Tetragonal Al2FeCu2 from first principles

This crystal was derived from Ti2CoCu2 (I4/mmm) by replacing Ti by Al, then replacing Co by Fe.

Method
PBEsol: plane-wave DFT (VASP), gave the structure
MACE-MPA-0: machine-learned potential, relaxed for itself
MS-PBEl: meta-GGA DFT (VASP), at the PBEsol geometry
r2SCAN: meta-GGA DFT (VASP), relaxed for itself

Computing times, on virtual CPUs of a shared Intel Xeon server
Method | k-points | One run
PBEsol (VASP) | 12×12×12 | 2.4 min on 1 CPU
MS-PBEl (VASP) | 12×12×12 | 7.7 min on 2 CPUs
r2SCAN (VASP) | 12×12×12 | 4.1 min on 2 CPUs
MACE-MPA-0 | n/a | under 1 s on 1 CPU
One run is the wall time to compute the 5-atom cell from scratch, at fixed geometry with those k-points, plus any analysis of its bands, orbitals and charges, which differs between methods.

The properties listed below are for a state with no moment on Fe. MS-PBEl is a meta-GGA “made simple”, meant for molecules on metals. The density of states is a broadened average over interpolated bands, and can be 20% or more from the value at the Fermi level itself.

Structure
The crystal is tetragonal (I4/mmm). Its primitive cell in JSON:
{"lattice_angstrom": [[0.0, -2.8988, 0.0], [-2.8988, 0.0, 0.0], [-1.4494, 1.4494, -7.0775]], "species": ["Al", "Al", "Fe", "Cu", "Cu"], "fractional": [[0.5946, 0.4054, 0.1893], [0.4054, 0.5946, 0.8107], [0.0, 0.0, 0.0], [0.8008, 0.1992, 0.6016], [0.1992, 0.8008, 0.3984]]}

Properties
Method | Formation energy (eV/atom) | Volume per atom (Å³) | Bulk modulus (GPa) | Density of states at E_F (states/eV per atom)
PBEsol | −0.307 | 11.89 | n/a | 0.43
MACE-MPA-0 | −0.282 | 12.25 | 153 | n/a
MS-PBEl | n/a | n/a | n/a | 0.30
r2SCAN | −0.228 | 11.93 | n/a | 0.32

It has no band gap in PBEsol.

Stability
At 0 K, MACE-MPA-0 finds no imaginary vibration in a supercell of 80 atoms.